Relaxed structures: Na14Mn2O9

One point defect at a time was put into Na14Mn2O9: O vacancy (site 2 of 3); Na vacancy (site 1 of 3); Na vacancy (site 3 of 3). The perfect cell has 25 atoms. Its lattice was held, and the atoms relaxed.

Na14Mn2O9 (P-3), spin-polarized, relaxed in r2SCAN (VASP):
{"group": "P-3", "cell": {"a": 6.607, "c": 9.267}, "sites": [["Mn", "2d", "1/3", "2/3", 0.2625], ["Na", "2c", 0, 0, 0.2513], ["Na", "6g", 0.0381, 0.6781, 0.9089], ["Na", "6g", 0.0653, 0.3758, 0.5908], ["O", "1a", 0, 0, 0], ["O", "2d", "1/3", "2/3", 0.0395], ["O", "6g", 0.0533, 0.3579, 0.3373]]}

A neutral O vacancy (site 2 of 3) in Na14Mn2O9 (P-3), 25-atom cell, spin-polarized, relaxed in r2SCAN (VASP) (doubtful: the result may have an error that comes from the set-up or the analysis):
24
Lattice="6.6075 0 0 -3.3037 5.7223 0 0 0 9.2671" pbc="T T T"
O 0.002 0.005 0.034
O 0.011 3.822 0.396
Na 5.316 1.806 0.835
Na 2.352 3.672 0.839
Na 2.247 0.251 0.855
Na 0.005 0 2.357
Mn 0.002 3.816 2.438
O -0.808 2.033 3.107
O 1.946 3.988 3.123
O -1.113 5.42 3.123
Na 4.107 3.534 3.685
Na 4.338 0.39 3.76
Na 1.513 1.784 3.753
Na -0.734 2.034 5.421
Na 1.671 3.941 5.466
Na -1.015 5.392 5.459
O 4.409 0.338 6.148
O 1.413 1.706 6.149
Mn 3.326 1.928 6.841
Na 6.572 0.056 7.017
Na 0.926 2.107 8.408
Na 1.018 5.474 8.415
Na -1.978 3.893 8.542
O 3.302 1.903 8.887

A neutral O vacancy (site 2 of 3) in Na14Mn2O9 (P-3), 25-atom cell, spin-polarized, relaxed in PBEsol (GPAW) (doubtful: the result may have an error that comes from the set-up or the analysis):
24
Lattice="6.6441 0 0 -3.322 5.7539 0 0 0 9.2886" pbc="T T T"
O -0.001 0.004 0.024
O 0.007 3.839 0.429
Na 5.333 1.832 0.84
Na 2.266 0.239 0.854
Na 2.375 3.689 0.852
Na 0.007 0.01 2.352
Mn 0.005 3.838 2.466
O -0.806 2.061 3.114
O 1.943 4.013 3.132
O -1.112 5.437 3.119
Na 4.118 3.542 3.666
Na 4.366 0.4 3.769
Na 1.525 1.792 3.766
Na -0.755 2.109 5.448
Na 1.708 3.968 5.499
Na -1.018 5.391 5.453
O 4.434 0.362 6.165
O 1.434 1.72 6.165
Mn 3.302 1.856 6.881
Na -0.036 0.08 7.024
Na 0.926 2.129 8.438
Na 1.036 5.484 8.447
Na -1.976 3.909 8.512
O 3.318 1.915 8.885

A neutral Na vacancy (site 1 of 3) in Na14Mn2O9 (P-3), 25-atom cell, spin-polarized, relaxed in r2SCAN (VASP):
{"group": "P3", "cell": {"a": 6.607, "c": 9.267}, "sites": [["Mn", "1b", "1/3", "2/3", 0.2643], ["Mn", "1c", "2/3", "1/3", 0.7374], ["Na", "1a", 0, 0, 0.7431], ["Na", "3d", 0.0363, 0.675, 0.9099], ["Na", "3d", 0.067, 0.3867, 0.5928], ["Na", "3d", 0.3317, 0.0429, 0.1001], ["Na", "3d", 0.3413, 0.2764, 0.3999], ["O", "1a", 0, 0, 0.987], ["O", "1b", "1/3", "2/3", 0.0515], ["O", "1c", "2/3", "1/3", 0.9624], ["O", "3d", 0.0674, 0.3985, 0.3391], ["O", "3d", 0.356, 0.3007, 0.6591]]}

A neutral Na vacancy (site 1 of 3) in Na14Mn2O9 (P-3), 25-atom cell, spin-polarized, relaxed in PBEsol (GPAW):
{"group": "P3", "cell": {"a": 6.644, "c": 9.289}, "sites": [["Mn", "1b", "1/3", "2/3", 0.2675], ["Mn", "1c", "2/3", "1/3", 0.7356], ["Na", "1a", 0, 0, 0.7435], ["Na", "3d", 0.0347, 0.6714, 0.9095], ["Na", "3d", 0.0694, 0.3888, 0.5933], ["Na", "3d", 0.3297, 0.0399, 0.1002], ["Na", "3d", 0.3421, 0.2746, 0.3994], ["O", "1a", 0, 0, 0.9873], ["O", "1b", "1/3", "2/3", 0.0553], ["O", "1c", "2/3", "1/3", 0.9582], ["O", "3d", 0.0702, 0.4011, 0.3389], ["O", "3d", 0.3593, 0.3, 0.659]]}

A neutral Na vacancy (site 3 of 3) in Na14Mn2O9 (P-3), 25-atom cell, spin-polarized, relaxed in r2SCAN (VASP) (doubtful: the result may have an error that comes from the set-up or the analysis):
24
Lattice="6.6075 0 0 -3.3037 5.7223 0 0 0 9.2671" pbc="T T T"
O -0.289 3.881 0.546
Na 2.196 0.326 0.822
Na 5.247 1.856 0.799
Na 3.133 5.378 2.043
Mn 0.076 3.835 2.369
O -0.738 2.095 3.036
O -0.987 5.326 3.054
O 1.761 3.955 3.264
Na 1.427 1.661 3.734
Na 4.426 0.413 3.82
Na 4.117 3.55 3.771
Na -0.737 2.208 5.519
Na 1.903 3.929 5.54
Na -0.966 5.308 5.521
O 4.486 0.295 6.123
O 1.426 1.747 6.094
O 4.165 3.68 6.131
Mn 3.361 1.871 6.823
Na 0.074 0.1 6.933
Na 1.118 5.449 8.496
Na 1.049 2.237 8.571
Na 4.278 3.905 8.6
O 3.339 1.802 8.827
O 0.018 0.206 9.189

A neutral Na vacancy (site 3 of 3) in Na14Mn2O9 (P-3), 25-atom cell, spin-polarized, relaxed in PBEsol (GPAW) (doubtful: the result may have an error that comes from the set-up or the analysis):
24
Lattice="6.6441 0 0 -3.322 5.7539 0 0 0 9.2886" pbc="T T T"
O -0.277 3.905 0.539
Na 2.217 0.336 0.836
Na 5.296 1.86 0.827
Na 3.118 5.267 1.977
Mn 0.065 3.869 2.388
O -0.765 2.145 3.065
O -1.005 5.357 3.075
O 1.748 3.971 3.292
Na 1.414 1.669 3.71
Na 4.455 0.432 3.814
Na 4.12 3.562 3.803
Na -0.726 2.243 5.526
Na -0.974 5.335 5.516
Na 1.896 3.974 5.574
O 1.474 1.776 6.14
O 4.498 0.342 6.165
O 4.168 3.671 6.166
Mn 3.377 1.874 6.83
Na 0.084 0.122 6.961
Na 1.124 5.461 8.527
Na 1.063 2.276 8.611
Na 4.349 3.921 8.587
O 3.375 1.799 8.776
O 0.031 0.203 9.2
